Ag2HgGeSOTe2 (P1)

Ag2HgGeSOTe2 was built from Ag2HgGeS2Te2 (C2) by replacing 50% of the S by O in an ordered pattern.

How was it computed?
The geometry is from PBEsol (VASP, 520 eV cutoff). Single-point runs followed with the hybrid HSE12 (VASP). Values from r2SCAN (VASP) follow a separate relaxation.

Computing times, on virtual CPUs of a shared Intel Xeon server
Method | k-points | One run
PBEsol (VASP) | 5×5×4 | 4.2 min on 1 CPU
r2SCAN (VASP) | 5×5×4 | 3.3 min on 4 CPUs
HSE12 (VASP) | 3×3×3 | 6.7 min on 16 CPUs
One run is the wall time to compute the 8-atom cell from scratch, at fixed geometry with those k-points, plus any analysis of its bands, orbitals and charges, which differs between methods. Semilocal runs correct the energies, forces and stresses of HSE12 (VASP) for a coarse k-mesh, and a single run's time leaves them out.

Spin-orbit coupling is left out of the properties listed below, though the crystal holds Hg and Te. The formation energy's elemental references include the S8 molecule. HSE12 is a refit of the screened hybrid HSE06, with more exact exchange.

Where are the atoms?
The crystal is triclinic (P1). Its primitive cell in fractional coordinates:
a, b, c = 7.189, 6.898, 5.197 Å; α, β, γ = 108.44°, 108.33°, 49.91°
O 0.3269 0.8541 0.3662
S 0.1628 0.6223 0.6783
Ge 0.087 0.9243 0.4962
Ag 0.2347 0.2509 0.3235
Ag 0.6946 0.8254 0.5947
Te 0.9251 0.3645 0.8332
Te 0.6779 0.0245 0.1593
Hg 0.5514 0.4737 0.0487

What does the calculation predict?
Property | Method and value
Band gap (eV) | PBEsol gives 0.00, HSE12 gives 0.56, r2SCAN gives 0.12
Formation energy (eV/atom) | PBEsol gives −0.236
Volume per atom (Å³) | PBEsol gives 23.11, r2SCAN gives 24.37
Bulk modulus (GPa) | PBEsol gives 52, r2SCAN gives 38
Harmonic-mean electron mass (m_e) | HSE12 gives 0.106
Harmonic-mean hole mass (m_e) | HSE12 gives 0.21

It has no band gap in PBEsol. TM in the program VASP has no result, as its relaxation didn't settle in 14 steps. The hybrid HSE06 in the program VASP has no result, as its relaxation didn't settle in 14 steps.

What is known of its stability?
At 0 K, PBEsol finds no imaginary vibration at the zone centre.